Relaxed structures: TiO2

In strained TiO2, one O atom in 20 was replaced by N or F. All runs used one cell of 30 atoms, in which the atoms and the lattice normal to the strained plane relaxed.

TiO2 (I41/amd), under +2.4% of biaxial strain in the (001) plane, relaxed in PBE (Quantum ESPRESSO):
{"group": "I4_1/amd", "origin": 2, "cell": {"a": 3.894, "c": 9.387}, "sites": [["O", "8e", 0, 0.25, 0.1645], ["Ti", "4b", 0, 0.25, 0.375]]}

N substituting for O in TiO2 (I41/amd), under +2.4% of biaxial strain in the (001) plane, 1 in 20, spin-polarized, relaxed in PBE (Quantum ESPRESSO):
30
Lattice="5.841 -1.947 4.7057 1.947 5.841 -4.7057 1.947 5.841 4.7057" pbc="T T T"
O 1.957 5.852 -2.726
Ti 1.945 3.878 -2.357
O 1.957 3.88 -0.375
O 5.831 3.908 -0.375
Ti 3.894 3.894 -0.012
Ti 7.773 3.908 -0.003
Ti 3.914 7.784 0.016
O 3.928 1.936 0.357
O 3.86 5.852 0.357
O 3.85 9.726 0.37
O 3.842 0.006 2
O 3.894 3.894 1.962
O 3.946 7.782 2
O 7.778 7.777 1.98
Ti 7.788 5.841 2.348
Ti 3.891 1.95 2.364
Ti 3.897 5.838 2.364
O 5.862 1.94 2.717
O 1.961 1.964 2.72
O 5.827 5.824 2.72
O 5.841 9.735 2.719
O 3.94 1.967 4.316
O 3.848 5.821 4.316
N 7.788 5.841 4.422
Ti 5.856 1.933 4.702
Ti 5.821 5.845 4.722
O 5.841 0 5.053
O 5.885 3.903 5.076
Ti 5.843 3.91 7.055
O 7.767 3.901 7.423

F substituting for O in TiO2 (I41/amd), under +2.4% of biaxial strain in the (001) plane, 1 in 20, relaxed in PBE (Quantum ESPRESSO):
30
Lattice="5.841 -1.947 4.707 1.947 5.841 -4.707 1.947 5.841 4.707" pbc="T T T"
Ti 1.953 3.881 -2.364
O 1.953 3.904 -0.371
O 5.835 3.884 -0.371
Ti 3.894 3.894 -0.005
Ti 4.064 7.784 0.002
O 3.876 1.942 0.374
O 3.912 5.846 0.374
O 3.891 9.721 0.363
O 3.881 0.004 1.986
O 3.894 3.894 1.974
O 7.772 3.886 1.971
O 3.907 7.784 1.986
O 7.804 7.796 1.971
Ti 7.788 5.841 2.233
Ti 3.919 1.943 2.314
Ti 3.869 5.845 2.314
O 5.835 1.937 2.729
O 1.953 5.851 2.729
O 5.841 9.735 2.725
O 1.91 1.94 2.783
O 5.878 5.848 2.783
O 3.918 1.955 4.356
O 3.87 5.833 4.356
F 7.788 5.841 4.423
Ti 5.904 2.001 4.705
Ti 5.671 5.845 4.71
Ti 9.672 9.681 4.705
O 5.841 0 5.086
O 5.844 3.908 5.07
Ti 5.835 3.907 7.05
